Relaxed structures: GeSiO4

One point defect at a time was put into GeSiO4: O vacancy (site 1 of 4); Si vacancy; Si interstitial. The perfect cell has 24 atoms. Its lattice was held, and the atoms relaxed.

A neutral O vacancy (site 1 of 4) in GeSiO4 (P21), 24-atom cell, relaxed in PBEsol (VASP):
23
Lattice="-4.9993 5.0379 0.0092 -4.9993 -5.0379 0.0092 4.9865 0 7.027" pbc="T T T"
O -2.501 -2.274 0.009
O -7.539 0.083 0.155
Si -2.769 1.095 0.68
Si -7.791 1.477 0.949
O -4.365 1.148 1.076
O -4.349 -3.402 1.39
O -2.002 1.162 2.131
O -1.869 -3.49 2.285
Ge -5.224 1.049 2.598
Ge -0.354 1.089 2.69
O -0.037 -0.62 2.917
O -5.257 -0.652 3.01
O -4.595 1.902 4.005
O -0.147 1.925 4.225
Ge 0.381 -1.426 4.406
Ge -4.822 -1.4 4.525
O -3.13 -1.092 4.822
O 1.943 -0.832 4.906
O -0.661 -1.045 5.748
O -0.656 4.274 5.925
Si -2.225 -1.15 6.179
Si 2.752 -0.83 6.34
O -2.468 -2.587 6.884

A neutral Si interstitial in GeSiO4 (P21), 24-atom cell, relaxed in PBEsol (VASP):
25
Lattice="-4.9993 5.0379 0.0092 -4.9993 -5.0379 0.0092 4.9865 0 7.027" pbc="T T T"
O -2.753 -1.834 0.232
O -7.259 -1.77 0.537
Si -2.842 -3.334 0.855
Si -2.779 1.78 0.967
O -4.359 -3.633 1.323
O -4.36 2 1.271
Ge -5.016 -0.852 1.497
O -1.865 -3.341 2.151
O -2.029 1.298 2.316
Si -5.288 1.322 2.491
O -0.17 -0.594 2.847
Ge -0.325 1.181 2.803
O -5.22 -1.841 3.052
O -4.859 1.933 3.955
Ge 0.312 -1.394 4.303
O 0.053 1.381 4.604
O 1.97 -1.015 4.731
Ge 0.223 3.128 4.775
O -3.148 -1.347 5.019
O -0.645 -1.045 5.711
O -0.692 4.106 5.876
Si -2.161 -0.853 6.21
Si 2.707 -0.749 6.153
O -2.404 0.671 6.711
O 2.434 0.735 6.757
